Relaxed structures: Si3N4

Biaxial strain was applied to Si3N4 in the (10-10) plane. Positive strain is tensile. The atoms and the rest of the lattice relaxed, so that the only stress is the imposed one.

Si3N4 (P31c), -0.5% biaxial strain in the (10-10) plane, relaxed in PBEsol:
{"group": "Cc", "cell": {"a": 7.732, "b": 13.506, "c": 5.605, "beta": 90.0}, "sites": [["N", "4a", 0.0004, 0, 0.5098], ["N", "4a", 0.1564, 0.1597, 0.7644], ["N", "4a", 0.1611, 0.1577, 0.2639], ["N", "4a", 0.1828, 0.4979, 0.7646], ["N", "4a", 0.2823, 0.3281, 0.5307], ["N", "4a", 0.3506, 0.3054, 0.0313], ["N", "4a", 0.3669, 0.0225, 0.0319], ["N", "4a", 0.4997, 0.1668, 0.3619], ["Si", "4a", 0.0408, 0.1264, 0.5109], ["Si", "4a", 0.17, 0.0838, 0.0106], ["Si", "4a", 0.2028, 0.2852, 0.8039], ["Si", "4a", 0.2895, 0.4567, 0.5107], ["Si", "4a", 0.3263, 0.2442, 0.304], ["Si", "4a", 0.4705, 0.0418, 0.3052]]}

Si3N4 (P31c), -1% biaxial strain in the (10-10) plane, relaxed in PBEsol:
{"group": "Cc", "cell": {"a": 7.694, "b": 13.551, "c": 5.577, "beta": 90.0}, "sites": [["N", "4a", 0.0009, 0, 0.0092], ["N", "4a", 0.1574, 0.1599, 0.7637], ["N", "4a", 0.1605, 0.158, 0.2628], ["N", "4a", 0.1828, 0.4977, 0.7645], ["N", "4a", 0.2819, 0.3283, 0.5302], ["N", "4a", 0.3507, 0.3056, 0.0315], ["N", "4a", 0.367, 0.0224, 0.0328], ["N", "4a", 0.4993, 0.1669, 0.3636], ["Si", "4a", 0.0408, 0.126, 0.5106], ["Si", "4a", 0.1703, 0.0838, 0.0099], ["Si", "4a", 0.2026, 0.285, 0.8039], ["Si", "4a", 0.2896, 0.4564, 0.5103], ["Si", "4a", 0.3259, 0.2442, 0.3041], ["Si", "4a", 0.4705, 0.0424, 0.3067]]}

Si3N4 (P31c), -1.5% biaxial strain in the (10-10) plane, relaxed in PBEsol:
{"group": "Cc", "cell": {"a": 7.655, "b": 13.596, "c": 5.549, "beta": 90.0}, "sites": [["N", "4a", 0.0014, 0, 0.0086], ["N", "4a", 0.1585, 0.16, 0.7629], ["N", "4a", 0.1599, 0.1582, 0.2615], ["N", "4a", 0.1828, 0.4973, 0.7649], ["N", "4a", 0.2814, 0.3285, 0.5297], ["N", "4a", 0.3507, 0.3059, 0.0318], ["N", "4a", 0.3671, 0.0223, 0.0338], ["N", "4a", 0.4989, 0.1671, 0.365], ["Si", "4a", 0.0408, 0.1256, 0.5102], ["Si", "4a", 0.1707, 0.0839, 0.0091], ["Si", "4a", 0.2024, 0.2847, 0.8039], ["Si", "4a", 0.2896, 0.456, 0.5102], ["Si", "4a", 0.3253, 0.2443, 0.3041], ["Si", "4a", 0.4705, 0.043, 0.3084]]}

Si3N4 (P31c), -1.5% biaxial strain in the (10-10) plane, other dimensions held, relaxed in PBEsol:
{"group": "Cc", "cell": {"a": 7.655, "b": 13.46, "c": 5.549, "beta": 90.0}, "sites": [["N", "4a", 0.0009, 0.0001, 0.0081], ["N", "4a", 0.1593, 0.1598, 0.7621], ["N", "4a", 0.1596, 0.159, 0.2615], ["N", "4a", 0.1818, 0.4986, 0.7629], ["N", "4a", 0.2819, 0.3286, 0.5309], ["N", "4a", 0.3511, 0.3057, 0.0322], ["N", "4a", 0.3664, 0.0226, 0.0334], ["N", "4a", 0.4994, 0.1669, 0.3668], ["Si", "4a", 0.0412, 0.1261, 0.5099], ["Si", "4a", 0.17, 0.0842, 0.0093], ["Si", "4a", 0.2029, 0.2852, 0.8048], ["Si", "4a", 0.2892, 0.4567, 0.5096], ["Si", "4a", 0.3262, 0.2444, 0.305], ["Si", "4a", 0.4701, 0.0423, 0.3075]]}
